Relaxed structures: CrNbS4

Biaxial strain was applied to CrNbS4 in the (0001) plane. Positive strain is tensile. The atoms and the rest of the lattice relaxed, so that the only stress is the imposed one.

CrNbS4 (P-6m2), -1% biaxial strain in the (0001) plane, relaxed in rVV10 (VASP) (doubtful):
{"group": "P-6m2", "cell": {"a": 3.205, "c": 12.171}, "sites": [["Cr", "1b", 0, 0, 0.5], ["Nb", "1e", "2/3", "1/3", 0], ["S", "2g", 0, 0, 0.1341], ["S", "2i", "2/3", "1/3", 0.3813]]}

CrNbS4 (P-6m2), -0.5% biaxial strain in the (0001) plane, relaxed in rVV10 (VASP) (doubtful):
{"group": "P-6m2", "cell": {"a": 3.221, "c": 12.148}, "sites": [["Cr", "1b", 0, 0, 0.5], ["Nb", "1e", "2/3", "1/3", 0], ["S", "2g", 0, 0, 0.1339], ["S", "2i", "2/3", "1/3", 0.3814]]}

CrNbS4 (P-6m2), +0.5% biaxial strain in the (0001) plane, relaxed in rVV10 (VASP) (doubtful):
{"group": "P-6m2", "cell": {"a": 3.253, "c": 12.1}, "sites": [["Cr", "1b", 0, 0, 0.5], ["Nb", "1e", "2/3", "1/3", 0], ["S", "2g", 0, 0, 0.1335], ["S", "2i", "2/3", "1/3", 0.3815]]}

CrNbS4 (P-6m2), +1% biaxial strain in the (0001) plane, relaxed in rVV10 (VASP) (doubtful):
{"group": "P-6m2", "cell": {"a": 3.269, "c": 12.076}, "sites": [["Cr", "1b", 0, 0, 0.5], ["Nb", "1e", "2/3", "1/3", 0], ["S", "2g", 0, 0, 0.1333], ["S", "2i", "2/3", "1/3", 0.3816]]}

CrNbS4 (P-6m2), +1% biaxial strain in the (0001) plane, other dimensions held, relaxed in rVV10 (VASP) (doubtful):
{"group": "P-6m2", "cell": {"a": 3.269, "c": 12.131}, "sites": [["Cr", "1b", 0, 0, 0.5], ["Nb", "1e", "2/3", "1/3", 0], ["S", "2g", 0, 0, 0.1327], ["S", "2i", "2/3", "1/3", 0.3821]]}
